Computed properties of Sc4CS3 (Cmmm)

Sc4CS3 was derived from Sc4CSe3 (Cmmm) by replacing Se by S.

Method
Structure relaxed by r2SCAN in a DFT program. Relaxed separately: the hybrid HSE06 and PBEsol.

Computing times, on virtual CPUs of a shared AMD EPYC server
Method | k-points | One run
r2SCAN | 6×6×10 | 43 s on 1 CPU
PBEsol | 6×6×10 | 27 s on 1 CPU
r2SCAN (second run) | 6×6×10 | 47 s on 1 CPU
HSE06 | 5×5×8 | 76 s on 2 CPUs
HISS | 5×5×8 | 64 s on 2 CPUs
One run is the wall time to compute the 8-atom cell from scratch, at fixed geometry with those k-points, plus any analysis of its bands, orbitals and charges, which differs between methods.

The formation energy's elemental references include diamond-cubic C and the S8 molecule. HSE06 tends to make a metal's bands too wide and its moments too large, so a GGA is often nearer to measurement. The density of states is a broadened average over interpolated bands, and can be 20% or more from the value at the Fermi level itself.

Properties
Property | Method and value
Formation energy (eV/atom) | r2SCAN gives −1.909, HSE06 gives −1.823, PBEsol gives −1.751
Volume per atom (Å³) | r2SCAN gives 16.52, HSE06 gives 16.37, PBEsol gives 15.96
Bulk modulus (GPa) | r2SCAN gives 115, HSE06 gives 117, PBEsol gives 118
Density of states within 0.4 eV of E_F (states/eV per atom) | r2SCAN gives 0.32, HSE06 gives 0.25, PBEsol gives 0.32
Shear modulus (GPa) | r2SCAN gives 83, HSE06 gives 84, PBEsol gives 83
Debye temperature from elasticity (K) | r2SCAN gives 618, HSE06 gives 622, PBEsol gives 615

It has no band gap in r2SCAN, and the states at the Fermi level are mainly Sc d. It has none in HSE06 or HISS either.

Stability
At 0 K, PBEsol finds no imaginary vibration at the zone centre.

Structure
The crystal is orthorhombic (Cmmm). Its primitive cell in extended XYZ format, in Å:
8
Lattice="3.6425 -5.1021 0 3.6425 5.1021 0 0 0 3.5566" pbc="T T T"
C 3.642 0 1.778
Sc 2.073 0 0
Sc 5.212 0 0
Sc 3.642 -2.314 1.778
Sc 3.642 2.314 1.778
S 0 0 1.778
S 1.821 2.551 0
S 1.821 -2.551 0